Relaxed structures: MgZn2O3

Biaxial strain was applied to MgZn2O3 in the (10-10) plane. Positive strain is tensile. The atoms and the rest of the lattice relaxed, so that the only stress is the imposed one.

MgZn2O3 (P3m1), -0.75% biaxial strain in the (10-10) plane, relaxed in PBEsol (VASP):
{"group": "Cm", "cell": {"a": 5.683, "b": 3.23, "c": 15.403, "beta": 90.0}, "sites": [["Mg", "2a", 0.1677, 0.5, 0.6646], ["Mg", "2a", 0.4993, 0.5, 0.8308], ["O", "2a", 0.1682, 0.5, 0.7928], ["O", "2a", 0.1683, 0.5, 0.1276], ["O", "2a", 0.1684, 0.5, 0.4622], ["O", "2a", 0.4982, 0.5, 0.9594], ["O", "2a", 0.4982, 0.5, 0.2949], ["O", "2a", 0.4987, 0.5, 0.6292], ["Zn", "2a", 0.1675, 0.5, 0.9989], ["Zn", "2a", 0.1676, 0.5, 0.3333], ["Zn", "2a", 0.499, 0.5, 0.166], ["Zn", "2a", 0.499, 0.5, 0.5009]]}

MgZn2O3 (P3m1), +0.75% biaxial strain in the (10-10) plane, relaxed in PBEsol (VASP):
{"group": "Cm", "cell": {"a": 5.591, "b": 3.279, "c": 15.635, "beta": 90.0}, "sites": [["Mg", "2a", 0.3345, 0, 0.6652], ["Mg", "2a", 0.4992, 0.5, 0.8315], ["O", "2a", 0.3348, 0, 0.7922], ["O", "2a", 0.335, 0, 0.127], ["O", "2a", 0.3352, 0, 0.4614], ["O", "2a", 0.498, 0.5, 0.9588], ["O", "2a", 0.4982, 0.5, 0.2942], ["O", "2a", 0.4987, 0.5, 0.6284], ["Zn", "2a", 0.3339, 0, 0.9998], ["Zn", "2a", 0.3341, 0, 0.334], ["Zn", "2a", 0.4991, 0.5, 0.1668], ["Zn", "2a", 0.4992, 0.5, 0.5014]]}

MgZn2O3 (P3m1), +1.5% biaxial strain in the (10-10) plane, other dimensions held, relaxed in PBEsol (VASP):
{"group": "Cm", "cell": {"a": 5.637, "b": 3.303, "c": 15.752, "beta": 90.0}, "sites": [["Mg", "2a", 0.3343, 0, 0.335], ["Mg", "2a", 0.4995, 0.5, 0.1684], ["O", "2a", 0.3349, 0, 0.5387], ["O", "2a", 0.3349, 0, 0.8728], ["O", "2a", 0.335, 0, 0.2079], ["O", "2a", 0.4982, 0.5, 0.7058], ["O", "2a", 0.4983, 0.5, 0.0409], ["O", "2a", 0.4987, 0.5, 0.3719], ["Zn", "2a", 0.334, 0, 0.666], ["Zn", "2a", 0.334, 0, 0], ["Zn", "2a", 0.4991, 0.5, 0.4988], ["Zn", "2a", 0.4992, 0.5, 0.8331]]}
